Relaxed structures: Au3AgIn

One point defect at a time was put into Au3AgIn: Au vacancy (next to 2 Ag, 6 Au and 3 In); In-on-Au antisite (next to 3 Ag, 6 Au and 2 In). The perfect cell has 30 atoms. Its lattice was held, and the atoms relaxed.

Au3AgIn (P3m1), relaxed in r2SCAN (VASP):
{"group": "P3m1", "cell": {"a": 4.553, "c": 5.693}, "sites": [["Ag", "1a", 0, 0, 0.3426], ["Au", "1a", 0, 0, 0.8303], ["Au", "1b", "1/3", "2/3", 0.0163], ["Au", "1c", "2/3", "1/3", 0.1657], ["In", "1c", "2/3", "1/3", 0.6451]]}

A neutral Au vacancy (next to 2 Ag, 6 Au and 3 In) in Au3AgIn (P3m1), 30-atom cell, relaxed in r2SCAN (VASP):
{"group": "P31m", "cell": {"a": 7.886, "c": 11.385}, "sites": [["Ag", "1a", 0, 0, 0.176], ["Ag", "1a", 0, 0, 0.6572], ["Ag", "2b", "1/3", "2/3", 0.1764], ["Ag", "2b", "1/3", "2/3", 0.6766], ["Au", "1a", 0, 0, 0.9075], ["Au", "2b", "1/3", "2/3", 0.4211], ["Au", "2b", "1/3", "2/3", 0.9205], ["Au", "3c", 0, 0.304, 0.4827], ["Au", "3c", 0, 0.3308, 0.0116], ["Au", "3c", 0, 0.6559, 0.5807], ["Au", "3c", 0, 0.6655, 0.0902], ["In", "3c", 0, 0.665, 0.8223], ["In", "3c", 0, 0.6944, 0.3307]]}

A neutral Au vacancy (next to 2 Ag, 6 Au and 3 In) in Au3AgIn (P3m1), 30-atom cell, relaxed in PBE (VASP):
{"group": "P31m", "cell": {"a": 7.966, "c": 11.475}, "sites": [["Ag", "1a", 0, 0, 0.1708], ["Ag", "1a", 0, 0, 0.6548], ["Ag", "2b", "1/3", "2/3", 0.1778], ["Ag", "2b", "1/3", "2/3", 0.6779], ["Au", "1a", 0, 0, 0.9063], ["Au", "2b", "1/3", "2/3", 0.4228], ["Au", "2b", "1/3", "2/3", 0.9225], ["Au", "3c", 0, 0.3058, 0.4863], ["Au", "3c", 0, 0.3289, 0.0121], ["Au", "3c", 0, 0.6546, 0.5792], ["Au", "3c", 0, 0.6629, 0.0881], ["In", "3c", 0, 0.6648, 0.8218], ["In", "3c", 0, 0.6955, 0.3294]]}

A neutral In-on-Au antisite (next to 3 Ag, 6 Au and 2 In) in Au3AgIn (P3m1), 30-atom cell, relaxed in r2SCAN (VASP):
{"group": "P31m", "cell": {"a": 7.886, "c": 11.385}, "sites": [["Ag", "3c", 0, 0.3326, 0.6708], ["Ag", "3c", 0, 0.3389, 0.1724], ["Au", "1a", 0, 0, 0.576], ["Au", "2b", "1/3", "2/3", 0.0831], ["Au", "2b", "1/3", "2/3", 0.5852], ["Au", "3c", 0, 0.3287, 0.9143], ["Au", "3c", 0, 0.3349, 0.4153], ["Au", "3c", 0, 0.6644, 0.5095], ["Au", "3c", 0, 0.6651, 0.0092], ["In", "1a", 0, 0, 0.0772], ["In", "1a", 0, 0, 0.3286], ["In", "1a", 0, 0, 0.8105], ["In", "2b", "1/3", "2/3", 0.3233], ["In", "2b", "1/3", "2/3", 0.8251]]}

A neutral In-on-Au antisite (next to 3 Ag, 6 Au and 2 In) in Au3AgIn (P3m1), 30-atom cell, relaxed in PBE (VASP):
{"group": "P31m", "cell": {"a": 7.966, "c": 11.475}, "sites": [["Ag", "3c", 0, 0.3338, 0.6712], ["Ag", "3c", 0, 0.3414, 0.1729], ["Au", "1a", 0, 0, 0.5779], ["Au", "2b", "1/3", "2/3", 0.0795], ["Au", "2b", "1/3", "2/3", 0.5813], ["Au", "3c", 0, 0.3303, 0.9155], ["Au", "3c", 0, 0.3365, 0.4168], ["Au", "3c", 0, 0.6663, 0.5106], ["Au", "3c", 0, 0.6666, 0.0097], ["In", "1a", 0, 0, 0.08], ["In", "1a", 0, 0, 0.3313], ["In", "1a", 0, 0, 0.8126], ["In", "2b", "1/3", "2/3", 0.3209], ["In", "2b", "1/3", "2/3", 0.8224]]}
